Crystal record: SrPt3Si2 (P6/mmm)

The starting structure is a calculated one from the Alexandria database (agm002240661).

We optimised the atoms and lattice with plane-wave r2SCAN in our DFT code, keeping the symmetry. For comparison we relaxed it with PBEsol (our DFT code).

Computing times, on virtual CPUs of a shared Intel Xeon server
Method | k-points | One run
r2SCAN (our DFT code) | 8×8×10 | 84 s on 1 CPU
PBEsol (our DFT code) | 8×8×10 | 38 s on 1 CPU
revTPSS (VASP) | 8×8×10 | not given
HSE06 (our DFT code) | 7×7×8 | 1.7 min on 4 CPUs
HISS (our DFT code) | 7×7×8 | 1.8 min on 4 CPUs
One run is the wall time to compute the 6-atom cell from scratch, at fixed geometry with those k-points, plus any analysis of its bands, orbitals and charges, which differs between methods.

The plasma energy is the unscreened one, from the bands' slopes on the Fermi surface, which was sampled on a fine grid of its own, and not on the k-mesh. It is not the plasmon's energy, which is shifted by transitions between bands. Among metals that have been measured, Drude fits to optical data mostly come within 10% of such values for simple and noble metals. They are up to about 40% lower for transition metals and their compounds, and lower still for strongly correlated ones. The mean over directions is a root mean square, and can be far from the value in any one direction: here the values in the basal plane and along c differ by a factor of up to 1.9. Spin-orbit coupling can matter with Pt: in tests on metals with 5d elements, it lowered the plasma energy by 5% typically and 17% at most. The product ρλ of resistivity and mean free path follows from the Fermi surface alone, which was sampled on a fine grid of its own, and not on the k-mesh. It assumes one mean free path λ for all electrons, and gives neither ρ nor λ by itself. The smaller it is, the less resistivity a thin film's or wire's surfaces add. As a guide to real films it is rough: among metals that have been measured, fits to resistivity against thickness match it for some, and are larger for most, at times tenfold. The mean over directions is a harmonic one, and can be far from the value in any one direction: here the values in the basal plane and along c differ by a factor of up to 2.3. Spin-orbit coupling can matter with Pt: in tests on W and Pt, it raised ρλ by 10 to 25%.

Formation energy (eV/atom): r2SCAN gives −0.897, PBEsol gives −0.881
Volume per atom (Å³): r2SCAN gives 17.59, PBEsol gives 17.29
Drude plasma energy (mean over directions), in eV: r2SCAN gives 5.78, PBEsol gives 5.77
Resistivity times mean free path, ρλ (mean over directions), in 10⁻¹⁶ Ω m²: r2SCAN gives 11.3, PBEsol gives 11.1

It has no band gap in r2SCAN. It has none in HSE06 or HISS either. VdW-DF2 in the program VASP disagrees on the volume per atom, giving 19.76 Å³.

At 0 K, PBEsol finds an imaginary vibration in a supercell of 96 atoms, which may only come from too few k-points.

The crystal is hexagonal (P6/mmm). Its primitive cell in POSCAR format:
SrPt3Si2
1.0
5.6986 0 0
-2.8493 4.9351 0
0 0 3.752
Si Sr Pt
2 1 3
Direct
0.3333 0.6667 0
0.6667 0.3333 0
0 0 0
0.5 0 0.5
0.5 0.5 0.5
0 0.5 0.5